Relaxed structures: HfB2

In HfB2, a fraction x of the Hf atoms was replaced by Sc. Every composition used one cell of 12 atoms with 4 of these sites, and the atoms and the lattice relaxed.

HfScB4 (Pmmm), relaxed in PBEsol (VASP):
{"group": "Pmmm", "cell": {"a": 3.124, "b": 3.463, "c": 5.419}, "sites": [["B", "2r", 0, 0.5, 0.3328], ["B", "2t", 0.5, 0.5, 0.1664], ["Hf", "1a", 0, 0, 0], ["Sc", "1d", 0.5, 0, 0.5]]}

HfScB4 (Pmmm), relaxed in PBE (Quantum ESPRESSO):
{"group": "Pmmm", "cell": {"a": 3.14, "b": 3.502, "c": 5.446}, "sites": [["B", "2r", 0, 0.5, 0.3331], ["B", "2t", 0.5, 0.5, 0.1667], ["Hf", "1a", 0, 0, 0], ["Sc", "1d", 0.5, 0, 0.5]]}
